Relaxed structures: PtCoO2

In PtCoO2, one Pt atom in 7 was replaced by Mg or W. All runs used one cell of 28 atoms, in which the atoms and the lattice relaxed.

Mg substituting for Pt in PtCoO2 (R-3m), 1 in 7, relaxed in r2SCAN:
{"group": "R-3", "cell": {"a": 7.471, "c": 17.823}, "sites": [["Co", "3a", 0, 0, 0], ["Co", "18f", 0.0477, 0.8106, 0.667], ["Mg", "3b", 0, 0, 0.5], ["O", "6c", 0, 0, 0.3872], ["O", "18f", 0.0473, 0.8084, 0.0542], ["O", "18f", 0.0477, 0.8083, 0.2788], ["Pt", "18f", 0.0453, 0.805, 0.1665]]}

Mg substituting for Pt in PtCoO2 (R-3m), 1 in 7, relaxed in PBEsol:
{"group": "R-3", "cell": {"a": 7.445, "c": 17.73}, "sites": [["Co", "3b", 0, 0, 0.5], ["Co", "18f", 0.0477, 0.2372, 0.1671], ["Mg", "3a", 0, 0, 0], ["O", "6c", 0, 0, 0.1135], ["O", "18f", 0.0474, 0.2388, 0.5542], ["O", "18f", 0.0478, 0.2395, 0.7787], ["Pt", "18f", 0.0453, 0.2393, 0.6665]]}

Mg substituting for Pt in PtCoO2 (R-3m), 1 in 7, relaxed in HSE06:
{"group": "R-3", "cell": {"a": 7.461, "c": 17.734}, "sites": [["Co", "3a", 0, 0, 0], ["Co", "18f", 0.0477, 0.8105, 0.667], ["Mg", "3b", 0, 0, 0.5], ["O", "6c", 0, 0, 0.3869], ["O", "18f", 0.0474, 0.8087, 0.054], ["O", "18f", 0.0477, 0.8083, 0.279], ["Pt", "18f", 0.0453, 0.8053, 0.1666]]}

W substituting for Pt in PtCoO2 (R-3m), 1 in 7, spin-polarized, relaxed in r2SCAN:
{"group": "R-3", "cell": {"a": 7.467, "c": 17.896}, "sites": [["Co", "3b", 0, 0, 0.5], ["Co", "18f", 0.0474, 0.2383, 0.1674], ["O", "6c", 0, 0, 0.11], ["O", "18f", 0.0477, 0.2393, 0.7788], ["O", "18f", 0.0487, 0.2389, 0.5544], ["Pt", "18f", 0.0494, 0.2451, 0.6666], ["W", "3a", 0, 0, 0]]}

W substituting for Pt in PtCoO2 (R-3m), 1 in 7, spin-polarized, relaxed in PBEsol (doubtful):
{"group": "R-3", "cell": {"a": 7.428, "c": 17.831}, "sites": [["Co", "3b", 0, 0, 0.5], ["Co", "18f", 0.0474, 0.2382, 0.1676], ["O", "6c", 0, 0, 0.1077], ["O", "18f", 0.0478, 0.239, 0.7788], ["O", "18f", 0.0483, 0.2389, 0.5544], ["Pt", "18f", 0.0496, 0.245, 0.6666], ["W", "3a", 0, 0, 0]]}

W substituting for Pt in PtCoO2 (R-3m), 1 in 7, spin-polarized, relaxed in HSE06 (doubtful):
{"group": "R-3", "cell": {"a": 7.461, "c": 17.8}, "sites": [["Co", "3b", 0, 0, 0.5], ["Co", "18f", 0.0475, 0.2382, 0.1676], ["O", "6c", 0, 0, 0.1137], ["O", "18f", 0.048, 0.2404, 0.7788], ["O", "18f", 0.0491, 0.2393, 0.554], ["Pt", "18f", 0.0488, 0.2451, 0.6665], ["W", "3a", 0, 0, 0]]}
